Monoclinic Li2HgSiSe3Te from first principles

This crystal was modelled from Ag2HgSiSe3Te (Cm) by replacing Ag by Li.

Method
PBEsol: plane-wave DFT (VASP), gave the structure
HSE06: hybrid DFT (VASP), at the PBEsol geometry
PET-MAD-S 1.6: machine-learned potential, relaxed for itself

Computing times, on virtual CPUs of a shared Intel Xeon server
Method | k-points | One run
PBEsol (VASP) | 7×7×6 | not given
r2SCAN (GPAW) | 7×7×6 | 5.2 min on 6 CPUs
rMS-RPBEl (VASP) | 7×7×6 | not given
HSE06 (VASP) | 6×6×6 | not given
PET-MAD-S 1.6 | n/a | under 1 s on 1 CPU
One run is the wall time to compute the 8-atom cell from scratch, at fixed geometry with those k-points, plus any analysis of its bands, orbitals and charges, which differs between methods. HSE06 (VASP) takes its exact exchange from every second k-point along each axis.

Spin-orbit coupling is left out of the properties listed below, though the crystal holds Hg and Te.

Structure
The crystal is monoclinic (Cm). Its primitive cell in POSCAR format:
Li2HgSiSe3Te
1.0
2.4728 3.3612 -4.0879
2.4728 3.3612 4.0879
2.3244 -6.7183 0
Si Se Li Te Hg
1 3 2 1 1
Direct
0.9748 0.9748 0.4762
0.8758 0.8758 0.716
0.0905 0.6493 0.2353
0.6493 0.0905 0.2353
0.7839 0.2369 0.0044
0.2369 0.7839 0.0044
0.3395 0.3395 0.756
0.4856 0.4856 0.4894

Li has 3 Se at 2.50 to 2.51 and 1 Te at 2.70 Å; Si has 3 Se at 2.28 to 2.29 and 1 Te at 2.52 Å; Hg has 3 Se at 2.69 to 2.73 and 1 Te at 2.78 Å.

Stability
At 0 K, PET-MAD-S 1.6 finds no imaginary vibration in a supercell of 64 atoms.

Properties
Property | Method and value
Band gap (eV) | PBEsol gives 0.88, HSE06 gives 1.83
Formation energy (eV/atom) | PBEsol gives −0.633, PET-MAD-S 1.6 gives −0.770
Volume per atom (Å³) | PBEsol gives 24.96, PET-MAD-S 1.6 gives 25.58
Bulk modulus (GPa) | PET-MAD-S 1.6 gives 34
Harmonic-mean electron mass (m_e) | PBEsol gives 0.151
Harmonic-mean hole mass (m_e) | PBEsol gives 0.84

In PBEsol the gap is indirect; the valence edge is mainly Te p and Se p.